NaCdPbSb (F-43m)

NaCdPbSb was modelled from NaHgPbSb (F-43m) by replacing Hg by Cd.

We optimised the atoms and lattice with plane-wave r2SCAN in our DFT code, keeping the symmetry. We then ran RPA@r2SCAN (VASP) on the result. For comparison we relaxed it with PBEsol (our DFT code) and the machine-learned potential MACE-MPA-0.

Computing times, on virtual CPUs of a shared AMD EPYC server
Method | k-points | One run
r2SCAN (our DFT code) | 7×7×7 | 25 s on 1 CPU
r2SCAN (GPAW) | 7×7×7 | not given
PBEsol (our DFT code) | 7×7×7 | 15 s on 1 CPU
LAK (VASP) | 7×7×7 | not given
HISS+SOC (our DFT code) | 4×4×4 | 2.8 min on 2 CPUs
HSE06 (VASP) | 3×3×3 | not given
RPA@r2SCAN (VASP) | n/a | not given
MACE-MPA-0 | n/a | under 1 s on 1 CPU
One run is the wall time to compute the 4-atom cell from scratch, at fixed geometry with those k-points, plus any analysis of its bands, orbitals and charges, which differs between methods. Semilocal runs correct the energies, forces and stresses of HSE06 (VASP) for a coarse k-mesh, and a single run's time leaves them out. The RPA's time for a cell covers about twenty starts of its program, on the primitive cell and several k-meshes, which count as one run.

A machine-learned potential finds that this structure, once disturbed, distorts and gains at least 20 meV per atom. The RPA's numerical error is about 5 meV per atom in a crystal with a clear gap and 15 in one without, or at times three times that, so it doesn't resolve smaller differences.

Formation energy (eV/atom): r2SCAN gives −0.106, PBEsol gives −0.070, RPA@r2SCAN gives −0.113, MACE-MPA-0 gives −0.090
Volume per atom (Å³): r2SCAN gives 28.40, PBEsol gives 27.31, MACE-MPA-0 gives 28.68
Bulk modulus (GPa): PBEsol gives 36
Shear modulus (GPa): PBEsol gives 3
Highest TO phonon at Γ (cm⁻¹): PBEsol gives 138, MACE-MPA-0 gives 126

It has no band gap in r2SCAN. It has none in HSE06 either. LAK in the program VASP disagrees on the volume per atom, giving 30.84 Å³.

At 0 K, PBEsol finds no imaginary vibration at the zone centre, though MACE-MPA-0 finds almost no stiffness against one strain.

Cubic, F-43m (No. 216), with a = 7.688 Å
Na 4a (0, 0, 0)
Sb 4d (1/4, 1/4, 3/4)
Cd 4c (1/4, 1/4, 1/4)
Pb 4b (0, 0, 1/2)